Relaxed structures: IrCo3Pt

In IrCo3Pt, every Pt atom was replaced by Al, Ru or Ag. Each began in the structure of IrCo3Pt, and the atoms and the lattice relaxed within its symmetry.

IrCo3Pt (R3m), spin-polarized, relaxed in r2SCAN (VASP):
{"group": "R3m", "cell": {"a": 2.65, "c": 31.474}, "sites": [["Co", "3a", 0, 0, 0.4041], ["Co", "3a", 0, 0, 0.5988], ["Co", "3a", 0, 0, 0.7972], ["Ir", "3a", 0, 0, 0.199], ["Pt", "3a", 0, 0, 0.001]]}

IrCo3Ru (R3m), spin-polarized, relaxed in r2SCAN (VASP) (doubtful):
{"group": "R3m", "cell": {"a": 2.633, "c": 31.406}, "sites": [["Co", "3a", 0, 0, 0.2023], ["Co", "3a", 0, 0, 0.3997], ["Co", "3a", 0, 0, 0.5981], ["Ir", "3a", 0, 0, 0.801], ["Ru", "3a", 0, 0, 0.9989]]}
